Relaxed structures: PtCu2Al3

In PtCu2Al3, every Pt atom was replaced by Ni or Rh. Each began in the structure of PtCu2Al3, and the atoms and the lattice relaxed within its symmetry.

PtCu2Al3 (Cmmm), relaxed in r2SCAN (our DFT code):
{"group": "Cmmm", "cell": {"a": 4.029, "b": 12.02, "c": 3.335}, "sites": [["Al", "2b", 0, 0.5, 0], ["Al", "4i", 0, 0.1697, 0], ["Cu", "4j", 0, 0.3314, 0.5], ["Pt", "2d", 0, 0, 0.5]]}

PtCu2Al3 (Cmmm), relaxed in PBEsol (our DFT code):
{"group": "Cmmm", "cell": {"a": 4.019, "b": 11.983, "c": 3.34}, "sites": [["Al", "2b", 0, 0.5, 0], ["Al", "4i", 0, 0.1699, 0], ["Cu", "4j", 0, 0.3319, 0.5], ["Pt", "2d", 0, 0, 0.5]]}

PtCu2Al3 (Cmmm), relaxed in SCAN+rVV10 (VASP):
{"group": "Cmmm", "cell": {"a": 4.091, "b": 12.208, "c": 3.142}, "sites": [["Al", "2b", 0, 0.5, 0], ["Al", "4i", 0, 0.1684, 0], ["Cu", "4j", 0, 0.3306, 0.5], ["Pt", "2d", 0, 0, 0.5]]}

NiCu2Al3 (Cmmm), relaxed in PBEsol (our DFT code):
{"group": "Cmmm", "cell": {"a": 4.111, "b": 12.337, "c": 2.939}, "sites": [["Al", "2b", 0, 0.5, 0], ["Al", "4i", 0, 0.1617, 0], ["Cu", "4j", 0, 0.331, 0.5], ["Ni", "2d", 0, 0, 0.5]]}

RhCu2Al3 (Cmmm), relaxed in PBEsol (our DFT code):
{"group": "Cmmm", "cell": {"a": 4.125, "b": 12.404, "c": 3.043}, "sites": [["Al", "2b", 0, 0.5, 0], ["Al", "4i", 0, 0.1678, 0], ["Cu", "4j", 0, 0.3339, 0.5], ["Rh", "2d", 0, 0, 0.5]]}

RhCu2Al3 (Cmmm), relaxed in SCAN+rVV10 (VASP):
{"group": "Cmmm", "cell": {"a": 4.122, "b": 12.405, "c": 2.985}, "sites": [["Al", "2b", 0, 0.5, 0], ["Al", "4i", 0, 0.1673, 0], ["Cu", "4j", 0, 0.3332, 0.5], ["Rh", "2d", 0, 0, 0.5]]}

NiCu2Al3 (Cmmm), held on the lattice of PtCu2Al3, relaxed in r2SCAN (our DFT code):
{"group": "Cmmm", "cell": {"a": 4.028, "b": 12.018, "c": 3.338}, "sites": [["Al", "2b", 0, 0.5, 0], ["Al", "4i", 0, 0.1627, 0], ["Cu", "4j", 0, 0.3329, 0.5], ["Ni", "2d", 0, 0, 0.5]]}

NiCu2Al3 (Cmmm), held on the lattice of PtCu2Al3, relaxed in PBEsol (our DFT code):
{"group": "Cmmm", "cell": {"a": 4.02, "b": 11.984, "c": 3.339}, "sites": [["Al", "2b", 0, 0.5, 0], ["Al", "4i", 0, 0.1628, 0], ["Cu", "4j", 0, 0.3329, 0.5], ["Ni", "2d", 0, 0, 0.5]]}
